Monoclinic Mg2ZrCrN4 from first principles

This crystal was modelled from Mg2ZrTiN4 (P2/m) by replacing Ti by Sn, then replacing Sn by Cr.

The geometry is from r2SCAN (VASP, 520 eV cutoff) under symmetry constraints. Single-point runs followed with PBEsol+SOC (VASP). Values from PBEsol (GPAW) and the machine-learned potential PET-OMat-S follow a separate relaxation.

Computing times, on virtual CPUs of a shared Intel Xeon server
Method | k-points | One run
r2SCAN (VASP) | 8×12×8 | not given
PBEsol (GPAW) | 8×12×8 | 6.7 min on 8 CPUs
PBEsol+SOC (VASP) | 8×12×8 | not given
HSE06 (VASP) | 4×7×4 | not given
PET-OMat-S | n/a | under 1 s on 1 CPU
One run is the wall time to compute the 8-atom cell from scratch, at fixed geometry with those k-points, plus any analysis of its bands, orbitals and charges, which differs between methods.

A machine-learned potential finds that this structure, once disturbed, distorts and gains at least 6 meV per atom. r2SCAN tends to overstate a metal's moments. The density of states is a broadened average over interpolated bands, and can be 20% or more from the value at the Fermi level itself. The spins were started parallel, and another order may lie lower.

Formation energy (eV/atom): r2SCAN gives −1.197, PET-OMat-S gives −0.983
Spin moment per atom (μB): r2SCAN gives 0.25, PBEsol gives 0.25, PBEsol+SOC gives 0.25
Volume per atom (Å³): r2SCAN gives 10.36, PBEsol gives 10.18, PET-OMat-S gives 10.45
Bulk modulus (GPa): PET-OMat-S gives 177
Density of states at E_F (states/eV per atom): r2SCAN gives 0.24, PBEsol gives 0.31, PBEsol+SOC gives 0.32

It has no band gap in r2SCAN, and the states at the Fermi level are mainly Cr d and N p.

At 0 K, PET-OMat-S finds it unstable, with imaginary vibration at the zone centre (down to 88i cm⁻¹).

The crystal is monoclinic (P2/m). Its primitive cell in extended XYZ format, in Å:
8
Lattice="5.3596 0 0.0288 0 3.1067 0 -1.7677 0 4.9689" pbc="T T T"
N 0.073 0 3.704
N 3.518 0 1.294
N 0.971 1.553 1.343
N 2.621 1.553 3.655
Mg 0 0 0
Mg -0.884 1.553 2.484
Cr 1.796 0 2.499
Zr 2.68 1.553 0.014